Relaxed structures: Pt3Cu2

Films of Pt3Cu2 with (110) faces were cut to different thicknesses. Each has the bulk's composition, and bare surfaces. Indices refer to the conventional cell of the ordered crystal (P4/m). On the cubic axes of the simpler crystal in which Cu and Pt aren't told apart, (110) is of the type {210}. The in-plane lattice was held at the bulk's, and all atoms relaxed.

Pt3Cu2 (P4/m), relaxed in PBEsol:
{"group": "P4/m", "cell": {"a": 6.094, "c": 3.684}, "sites": [["Cu", "4k", 0.0983, 0.7019, 0.5], ["Pt", "1a", 0, 0, 0], ["Pt", "1d", 0.5, 0.5, 0.5], ["Pt", "4j", 0.1942, 0.3982, 0]]}

The (110) surface of Pt3Cu2 (P4/m), 4.3 Å film, relaxed in r2SCAN:
10
Lattice="3.7171 0 0 0 8.6519 0 0 0 16.5128" pbc="T T F"
Pt 0 0.804 6.589
Cu 1.859 5.186 6.758
Pt 0 6.826 7.33
Cu 1.859 2.562 7.414
Pt 1.859 0 8.256
Pt 0 4.326 8.256
Cu 1.859 6.089 9.099
Pt 0 1.826 9.183
Cu 1.859 3.466 9.754
Pt 0 7.848 9.924

The (110) surface of Pt3Cu2 (P4/m), 4.3 Å film, relaxed in PBEsol:
10
Lattice="3.684 0 0 0 8.6178 0 0 0 16.5128" pbc="T T F"
Pt 0 0.822 6.595
Cu 1.842 5.173 6.76
Cu 1.842 2.566 7.4
Pt 0 6.818 7.355
Pt 1.842 0 8.256
Pt 0 4.309 8.256
Cu 1.842 6.052 9.113
Pt 0 1.799 9.158
Cu 1.842 3.445 9.753
Pt 0 7.796 9.917

The (110) surface of Pt3Cu2 (P4/m), 8.6 Å film, relaxed in r2SCAN:
20
Lattice="3.7171 0 0 0 8.6519 0 0 0 20.8217" pbc="T T F"
Pt 0 0.952 6.634
Cu 1.859 5.223 6.75
Cu 1.859 2.635 7.407
Pt 0 6.864 7.357
Pt 0 4.296 8.186
Pt 1.859 8.625 8.229
Cu 1.859 6.05 9.129
Pt 0 1.784 9.162
Cu 1.859 3.484 9.951
Pt 0 7.784 10.023
Pt 0 5.194 10.799
Cu 1.859 0.842 10.87
Pt 0 2.542 11.659
Cu 1.859 6.928 11.693
Pt 0 0.03 12.636
Pt 1.859 4.353 12.593
Cu 1.859 1.691 13.415
Pt 0 6.114 13.464
Cu 1.859 7.755 14.072
Pt 0 3.374 14.187

The (110) surface of Pt3Cu2 (P4/m), 8.6 Å film, relaxed in PBEsol:
20
Lattice="3.684 0 0 0 8.6178 0 0 0 20.8217" pbc="T T F"
Pt 0 0.944 6.65
Cu 1.842 5.204 6.75
Cu 1.842 2.626 7.412
Pt 0 6.847 7.379
Pt 0 4.281 8.194
Pt 1.842 8.598 8.247
Cu 1.842 6.029 9.128
Pt 0 1.774 9.167
Cu 1.842 3.471 9.95
Pt 0 7.751 10.029
Pt 0 5.176 10.793
Cu 1.842 0.838 10.871
Pt 0 2.534 11.655
Cu 1.842 6.898 11.693
Pt 0 0.028 12.628
Pt 1.842 4.328 12.575
Cu 1.842 1.683 13.409
Pt 0 6.08 13.443
Cu 1.842 7.723 14.071
Pt 0 3.365 14.171

The (110) surface of Pt3Cu2 (P4/m), 12.9 Å film, relaxed in r2SCAN:
30
Lattice="3.7171 0 0 0 8.6519 0 0 0 25.1306" pbc="T T F"
Pt 0 0.963 6.64
Cu 1.859 5.259 6.743
Cu 1.859 2.647 7.414
Pt 0 6.892 7.361
Pt 1.859 0.009 8.246
Pt 0 4.306 8.15
Cu 1.859 6.054 9.12
Pt 0 1.81 9.178
Cu 1.859 3.506 9.957
Pt 0 7.79 10.015
Pt 0 5.212 10.79
Cu 1.859 0.883 10.872
Pt 0 2.568 11.704
Cu 1.859 6.941 11.694
Pt 0 0 12.565
Pt 1.859 4.326 12.565
Cu 1.859 1.711 13.437
Pt 0 6.084 13.427
Pt 0 3.439 14.341
Cu 1.859 7.769 14.259
Pt 0 0.862 15.115
Cu 1.859 5.146 15.174
Cu 1.859 2.598 16.011
Pt 0 6.842 15.953
Pt 1.859 8.643 16.884
Pt 0 4.346 16.98
Cu 1.859 6.005 17.717
Pt 0 1.76 17.77
Cu 1.859 3.393 18.387
Pt 0 7.689 18.49

The (110) surface of Pt3Cu2 (P4/m), 12.9 Å film, relaxed in PBEsol:
30
Lattice="3.684 0 0 0 8.6178 0 0 0 25.1306" pbc="T T F"
Pt 0 0.955 6.66
Cu 1.842 5.234 6.756
Cu 1.842 2.637 7.427
Pt 0 6.873 7.386
Pt 0 4.292 8.175
Pt 1.842 0.014 8.267
Cu 1.842 6.033 9.131
Pt 0 1.8 9.188
Cu 1.842 3.491 9.967
Pt 0 7.758 10.025
Pt 0 5.192 10.798
Cu 1.842 0.878 10.877
Pt 0 2.56 11.706
Cu 1.842 6.912 11.7
Pt 0 0 12.565
Pt 1.842 4.309 12.565
Cu 1.842 1.706 13.431
Pt 0 6.057 13.425
Pt 0 3.426 14.332
Cu 1.842 7.74 14.254
Pt 0 0.86 15.106
Cu 1.842 5.127 15.163
Pt 0 6.817 15.943
Cu 1.842 2.585 16
Pt 1.842 8.604 16.864
Pt 0 4.326 16.956
Pt 0 1.745 17.744
Cu 1.842 5.98 17.703
Cu 1.842 3.384 18.374
Pt 0 7.663 18.47

The (110) surface of Pt3Cu2 (P4/m), 17.2 Å film, relaxed in r2SCAN:
40
Lattice="3.7171 0 0 0 8.6519 0 0 0 29.4395" pbc="T T F"
Pt 0 0.963 6.619
Cu 1.859 5.243 6.735
Pt 0 6.885 7.335
Cu 1.859 2.645 7.403
Pt 1.859 0.001 8.219
Pt 0 4.306 8.158
Cu 1.859 6.051 9.109
Pt 0 1.8 9.157
Cu 1.859 3.503 9.951
Pt 0 7.78 9.985
Pt 0 5.213 10.792
Cu 1.859 0.881 10.852
Pt 0 2.575 11.683
Cu 1.859 6.943 11.686
Pt 0 0.01 12.528
Pt 1.859 4.335 12.573
Cu 1.859 1.716 13.424
Pt 0 6.101 13.437
Pt 0 3.452 14.34
Cu 1.859 7.788 14.26
Pt 0 0.874 15.1
Cu 1.859 5.19 15.18
Cu 1.859 2.61 16.015
Pt 0 6.876 16.003
Pt 0 4.315 16.911
Pt 1.859 8.643 16.866
Pt 0 1.75 17.757
Cu 1.859 6.035 17.753
Cu 1.859 3.444 18.588
Pt 0 7.765 18.648
Cu 1.859 0.823 19.489
Pt 0 5.198 19.455
Pt 0 2.526 20.282
Cu 1.859 6.927 20.33
Pt 1.859 4.325 21.22
Pt 0 0.02 21.282
Cu 1.859 1.681 22.037
Pt 0 6.093 22.104
Cu 1.859 7.735 22.704
Pt 0 3.363 22.82

The (110) surface of Pt3Cu2 (P4/m), 17.2 Å film, relaxed in PBEsol:
40
Lattice="3.684 0 0 0 8.6178 0 0 0 29.4395" pbc="T T F"
Pt 0 0.96 6.651
Cu 1.842 5.225 6.757
Cu 1.842 2.641 7.427
Pt 0 6.871 7.372
Pt 0 4.297 8.188
Pt 1.842 0.012 8.253
Cu 1.842 6.035 9.129
Pt 0 1.796 9.179
Cu 1.842 3.493 9.97
Pt 0 7.754 10.008
Pt 0 5.197 10.807
Cu 1.842 0.881 10.868
Pt 0 2.571 11.696
Cu 1.842 6.917 11.702
Pt 0 0.013 12.542
Pt 1.842 4.322 12.579
Cu 1.842 1.713 13.429
Pt 0 6.077 13.442
Pt 0 3.439 14.337
Cu 1.842 7.758 14.265
Pt 0 0.87 15.102
Cu 1.842 5.168 15.174
Cu 1.842 2.596 16.011
Pt 0 6.85 15.998
Pt 0 4.295 16.897
Pt 1.842 8.605 16.86
Pt 0 1.738 17.744
Cu 1.842 6.01 17.738
Cu 1.842 3.428 18.571
Pt 0 7.73 18.633
Pt 0 5.172 19.432
Cu 1.842 0.816 19.47
Pt 0 2.513 20.261
Cu 1.842 6.891 20.31
Pt 1.842 4.297 21.187
Pt 0 0.012 21.252
Cu 1.842 1.668 22.013
Pt 0 6.056 22.068
Cu 1.842 7.701 22.682
Pt 0 3.349 22.789
